Orthorhombic NbRhCo2Ni2 from first principles

NbRhCo2Ni2 was derived from NbRhNi4 (F-43m) by replacing 50% of the Ni by Co in an ordered pattern.

How was it computed?
The geometry is from r2SCAN (our DFT code, 500 eV cutoff) under symmetry constraints. Values from the hybrid HSE06 (our DFT code) and PBEsol (our DFT code) follow a separate relaxation.

Computing times, on virtual CPUs of a shared AMD EPYC server
Method | k-points | One run
r2SCAN (our DFT code) | 11×11×11 | 2.5 min on 2 CPUs
PBEsol (our DFT code) | 11×11×11 | 3.3 min on 1 CPU
MS1 (VASP) | 11×11×11 | not given
r2SCAN+rVV10 (our DFT code) | 11×11×11 | 98 s on 2 CPUs
HISS (our DFT code) | 9×9×9 | 81 s on 16 CPUs
HSE06 (our DFT code) | 9×9×9 | 76 s on 16 CPUs
PBEsol+DMFT (w2dynamics) | 10×10×10 | not given
One run is the wall time to compute the 6-atom cell from scratch, at fixed geometry with those k-points, plus any analysis of its bands, orbitals and charges, which differs between methods. DMFT's k-points and times are for primitive cells, which can have fewer atoms, and one run covers its bands and all the iterations of its loop.

r2SCAN tends to overstate a metal's moments. HSE06 tends to make a metal's bands too wide and its moments too large, so a GGA is often nearer to measurement. The density of states is a broadened average over interpolated bands, and can be 20% or more from the value at the Fermi level itself. The spins were started parallel, and another order may lie lower. A review of the runs doubts the density of states, spin moment per atom and formation energy from HSE06 (our DFT code), as the run may have ended in a false, metastable or unconverged electronic or spin state.

Where are the atoms?
The crystal is orthorhombic (Imm2). Its primitive cell in POSCAR format:
NbRhCo2Ni2
1.0
0 3.3504 3.3504
3.3529 0.045 3.3054
3.3529 3.3054 0.045
Co Ni Nb Rh
2 2 1 1
Direct
0.3778 0.8723 0.3721
0.3778 0.3721 0.8723
0.3738 0.3771 0.3771
0.872 0.3771 0.3771
0.9986 0.0014 0.0014
0.75 0.75 0.75

What does the calculation predict?
Property | r2SCAN | HSE06 | PBEsol
Formation energy (eV/atom) | −0.187 | n/a | −0.197
Spin moment per atom (μB) | 0.73 | 0.94 | 0.53
Volume per atom (Å³) | 12.21 | n/a | 11.89
Bulk modulus (GPa) | n/a | n/a | 235
Density of states within 0.4 eV of E_F (states/eV per atom) | 0.94 | 0.34 | 1.34
Shear modulus (GPa) | n/a | n/a | 115

It has no band gap in r2SCAN, and the states at the Fermi level are mainly Co d and Ni d. It has none in HISS or HSE06 either. LDA in the program VASP disagrees on the spin moment per atom, giving 0.28 μB. Dynamical mean-field theory (PBEsol+DMFT in w2dynamics; U = 7.3 eV and J = 0.88 eV on Co d; U = 3 eV and J = 0.48 eV on Nb d; U = 8.5 eV and J = 0.93 eV on Ni d; U = 4.5 eV and J = 0.67 eV on Rh d) describes the paramagnet at 600 K. Such results depend on U and J. The paramagnet is a Fermi liquid. It has a mass enhancement of 1.9 and unscreened d moments of up to 0.7 μB.

What is known of its stability?
At 0 K, r2SCAN finds no imaginary vibration at the zone centre, though HSE06 finds it unstable, with imaginary vibration at the zone centre (down to 302i cm⁻¹). Its r2SCAN energy of mixing from NbRhNi4 and NbRhCo4 in the F-43m structure is +24 meV/atom.